Monoclinic HgZn3SeSTe2 from first principles

HgZn3SeSTe2 was derived from CdZn3Se2Te2 (Cmm2; itself made from CdZn3Se4 by substitution) by replacing 50% of the Se by S in an ordered pattern, then replacing Cd by Hg.

We optimised the atoms and lattice with plane-wave PBE in our DFT code, keeping the symmetry. We then ran the hybrid PBE0 (VASP) on the result. For comparison we relaxed it with r2SCAN+SOC (our DFT code).

Computing times, on virtual CPUs of a shared Intel Xeon (Granite Rapids) server
Method | k-points | One run
PBE (our DFT code) | 5×5×5 | 2.2 min on 1 CPU
r2SCAN+SOC (our DFT code) | 5×5×5 | 88 s on 16 CPUs
PBE0 (VASP) | 3×3×3 | not given
One run is the wall time to compute the 8-atom cell from scratch, at fixed geometry with those k-points, plus any analysis of its bands, orbitals and charges, which differs between methods.

The formation energy's elemental references include the S8 molecule.

The crystal is monoclinic (Cm). Its primitive cell in POSCAR format:
HgZn3SeSTe2
1.0
4.2684 -4.2512 0.0026
4.2684 4.2512 0.0026
0.0036 0 5.9911
Zn S Se Hg Te
3 1 1 1 2
Direct
0.0142 0.4919 0.5235
0.4919 0.0142 0.5235
0.4936 0.4936 0.9636
0.2601 0.2601 0.7417
0.7381 0.7381 0.7325
0.9963 0.9963 0.9916
0.2682 0.7376 0.2617
0.7376 0.2682 0.2617

Zn has 1 S at 2.40 to 2.42, 1 Se at 2.50 to 2.55 and 2 Te at 2.65 to 2.68 Å; Hg has 1 S at 2.70, 1 Se at 2.70 and 2 Te at 2.78 Å.

Property | Method and value
Band gap (eV) | PBE gives 0.34, PBE0 gives 1.82
Formation energy (eV/atom) | PBE gives −0.456
Volume per atom (Å³) | PBE gives 27.18, r2SCAN+SOC gives 26.21
Bulk modulus (GPa) | PBE gives 47
Harmonic-mean electron mass (m_e) | PBE gives 0.049
Harmonic-mean hole mass (m_e) | PBE gives 0.11

In PBE the gap is direct. The force field Stillinger-Weber disagrees on the bulk modulus, giving 67 GPa.

At 0 K, PBE finds no imaginary vibration at the zone centre.